Relaxed structures: Na2NiO2

In Na2NiO2, every Ni atom was replaced by Co, Zn or Pd. Each began in the structure of Na2NiO2, and the atoms and the lattice relaxed within its symmetry.

Na2NiO2 (R-3m), spin-polarized, relaxed in r2SCAN:
{"group": "R-3m", "cell": {"a": 3.103, "c": 25.796}, "sites": [["Na", "6c", 0, 0, 0.2432], ["Ni", "3a", 0, 0, 0], ["O", "6c", 0, 0, 0.3735]]}

Na2NiO2 (R-3m), spin-polarized, relaxed in HSE06 (doubtful: it relaxed to a cell whose proportions differ from the given one's by over 8%):
{"group": "R-3m", "cell": {"a": 3.276, "c": 24.823}, "sites": [["Na", "6c", 0, 0, 0.249], ["Ni", "3a", 0, 0, 0], ["O", "6c", 0, 0, 0.3771]]}

Na2CoO2 (R-3m), spin-polarized, unstable to distortion according to a learned potential, relaxed in PBEsol:
{"group": "R-3m", "cell": {"a": 3.071, "c": 25.671}, "sites": [["Co", "3a", 0, 0, 0], ["Na", "6c", 0, 0, 0.2385], ["O", "6c", 0, 0, 0.3758]]}

Na2ZnO2 (R-3m), unstable to distortion according to a learned potential, relaxed in PBEsol (doubtful: two programs disagree under PBEsol):
{"group": "R-3m", "cell": {"a": 3.293, "c": 24.022}, "sites": [["Na", "6c", 0, 0, 0.2432], ["O", "6c", 0, 0, 0.3799], ["Zn", "3a", 0, 0, 0]]}

Na2ZnO2 (R-3m), unstable to distortion according to a learned potential, relaxed in HSE06:
{"group": "R-3m", "cell": {"a": 3.33, "c": 23.485}, "sites": [["Na", "6c", 0, 0, 0.2436], ["O", "6c", 0, 0, 0.382], ["Zn", "3a", 0, 0, 0]]}

Na2PdO2 (R-3m), unstable to distortion according to a learned potential, relaxed in PBEsol:
{"group": "R-3m", "cell": {"a": 3.38, "c": 24.049}, "sites": [["Na", "6c", 0, 0, 0.241], ["O", "6c", 0, 0, 0.3724], ["Pd", "3a", 0, 0, 0]]}

Na2PdO2 (R-3m), unstable to distortion according to a learned potential, relaxed in HSE06:
{"group": "R-3m", "cell": {"a": 3.382, "c": 24.494}, "sites": [["Na", "6c", 0, 0, 0.2429], ["O", "6c", 0, 0, 0.3721], ["Pd", "3a", 0, 0, 0]]}

Na2ZnO2 (R-3m), held on the lattice of Na2NiO2, relaxed in r2SCAN:
{"group": "R-3m", "cell": {"a": 3.103, "c": 25.795}, "sites": [["Na", "6c", 0, 0, 0.2422], ["O", "6c", 0, 0, 0.378], ["Zn", "3a", 0, 0, 0]]}

Na2ZnO2 (R-3m), held on the lattice of Na2NiO2, relaxed in PBEsol:
{"group": "R-3m", "cell": {"a": 3.066, "c": 25.056}, "sites": [["Na", "6c", 0, 0, 0.2382], ["O", "6c", 0, 0, 0.3792], ["Zn", "3a", 0, 0, 0]]}

Na2ZnO2 (R-3m), held on the lattice of Na2NiO2, relaxed in HSE06 (doubtful: it relaxed to a cell whose proportions differ from the given one's by over 8%):
{"group": "R-3m", "cell": {"a": 3.28, "c": 23.882}, "sites": [["Na", "6c", 0, 0, 0.2433], ["O", "6c", 0, 0, 0.3816], ["Zn", "3a", 0, 0, 0]]}
